Computed properties of Ti8Pd2CoCu (C2/m)

This crystal was built from Zr4PdCu (P4/mmm) by replacing Zr by Ti, then relaxing it anew from a structure of space group Cmmm, then replacing 50% of the Cu by Co in an ordered pattern.

Structure relaxed by r2SCAN in the program VASP. Relaxed separately: PBEsol (Quantum ESPRESSO) and the machine-learned potential MACE-MPA-0.

Computing times, on virtual CPUs of a shared Intel Xeon server
Method | k-points | One run
r2SCAN (VASP) | 6×5×5 | not given
r2SCAN (GPAW) | 6×5×5 | 7.9 min on 8 CPUs
PBEsol (Quantum ESPRESSO) | 6×5×5 | not given
OFR2 (VASP) | 6×5×5 | not given
MACE-MPA-0 | n/a | under 1 s on 1 CPU
One run is the wall time to compute the 12-atom cell from scratch, at fixed geometry with those k-points, plus any analysis of its bands, orbitals and charges, which differs between methods.

The properties listed below are for a state with no moment on Co. The density of states is a broadened average over interpolated bands, and can be 20% or more from the value at the Fermi level itself.

The crystal is monoclinic (C2/m). Its primitive cell in extended XYZ format, in Å:
12
Lattice="2.1619 -4.9422 0 4.3224 -0.0005 4.3203 -4.3224 0.0005 4.3203" pbc="T T T"
Co 2.161 0 2.16
Cu -2.161 0 2.16
Ti -2.162 -1.585 4.353
Ti 2.161 -1.586 4.288
Ti 0.001 -3.357 4.353
Ti 4.324 -3.357 4.288
Ti 2.192 -3.352 2.16
Ti 2.131 -3.34 6.48
Ti -0.03 -1.59 6.48
Ti 0.031 -1.603 2.16
Pd 0 0 0
Pd 0 0 4.32

Property | Method and value
Formation energy (eV/atom) | r2SCAN gives −0.293, PBEsol gives −0.314, MACE-MPA-0 gives −0.300
Volume per atom (Å³) | r2SCAN gives 15.38, PBEsol gives 14.95, MACE-MPA-0 gives 15.51
Bulk modulus (GPa) | MACE-MPA-0 gives 149
Density of states within 0.4 eV of E_F (states/eV per atom) | r2SCAN gives 0.76, PBEsol gives 0.82

It has no band gap in r2SCAN.

At 0 K, MACE-MPA-0 finds no imaginary vibration at the zone centre. Its r2SCAN energy of mixing from Ti4PdCu and Ti4PdCo in the Cmmm structure is +7 meV/atom.